Ir3Ni3GeSi5 (Pmm2)

This crystal was built from Co3Ni3GeSi5 (Pmm2; itself made from NiSi by substitution) by replacing Co by Ir.

The geometry is from r2SCAN (VASP, 500 eV cutoff) under symmetry constraints. Values from PBEsol (VASP) and the machine-learned potential MACE-MPA-0 follow a separate relaxation.

Computing times, on virtual CPUs of a shared Intel Xeon server
Method | k-points | One run
r2SCAN (VASP) | 11×9×2 | not given
PBEsol (VASP) | 11×9×2 | not given
SCAN+rVV10 (VASP) | 11×9×2 | not given
revTPSS (VASP) | 11×9×2 | not given
MACE-MPA-0 | n/a | under 1 s on 1 CPU
PBEsol+DMFT (w2dynamics) | 12×10×2 | 9.4 min on 16 CPUs
One run is the wall time to compute the 12-atom cell from scratch, at fixed geometry with those k-points, plus any analysis of its bands, orbitals and charges, which differs between methods. DMFT's k-points and times are for primitive cells, which can have fewer atoms, and one run covers its bands and all the iterations of its loop.

The properties listed below are for a state with no moment on Ni. Optical values are for the mean permittivity over polarisations, from direct transitions, broadened by 0.1 eV or more, and lack excitons, local fields and phonons. They have a k-mesh of their own (16×12×4), which can leave them a few per cent off. Free electrons have Gaussian fillings of 0.2 eV here, and an assumed damping of 0.1 eV. In tests on known metals, the reflectance of orange or red light was typically 5 points off, but up to 30 in coloured ones such as copper and gold. In tests on known crystals, the index and extinction at 193 nm were typically 0.1 off, and at times 0.6.

data_Ir3Ni3GeSi5
_symmetry_space_group_name_H-M 'Pmm2'
_symmetry_Int_Tables_number 25
_cell_length_a 2.914
_cell_length_b 3.552
_cell_length_c 14.834
_cell_angle_alpha 90
_cell_angle_beta 90
_cell_angle_gamma 90
loop_
_atom_site_label
_atom_site_fract_x
_atom_site_fract_y
_atom_site_fract_z
Si1 0 0 0.0458
Si2 0 0 0.4026
Si3 0.5 0.5 0.6129
Si4 0 0 0.7128
Si5 0.5 0.5 0.9373
Ir1 0 0 0.2336
Ir2 0.5 0.5 0.0999
Ir3 0 0 0.879
Ni1 0 0 0.5561
Ni2 0.5 0.5 0.458
Ni3 0.5 0.5 0.7655
Ge1 0.5 0.5 0.2965

Formation energy (eV/atom): r2SCAN gives −0.399, PBEsol gives −0.490, MACE-MPA-0 gives −0.404
Volume per atom (Å³): r2SCAN gives 12.80, PBEsol gives 12.70, MACE-MPA-0 gives 12.94
Reflectance at 589 nm (%): r2SCAN gives 47.2, PBEsol gives 48.3
Refractive index at 589 nm: r2SCAN gives 3.36, PBEsol gives 3.55
Extinction coefficient at 193 nm: r2SCAN gives 2.36, PBEsol gives 2.51
Bulk modulus (GPa): MACE-MPA-0 gives 172

It has no band gap in r2SCAN, and the states at the Fermi level are mainly Ir d and Ni d. Dynamical mean-field theory (PBEsol+DMFT in w2dynamics; U = 8.5 eV and J = 0.93 eV on Ni d) describes the paramagnet at 600 K. Such results depend on U and J. The paramagnet is a Fermi liquid. It has a mass enhancement of 1.1 and no large unscreened d moment.

At 0 K, MACE-MPA-0 finds no imaginary vibration in a supercell of 48 atoms.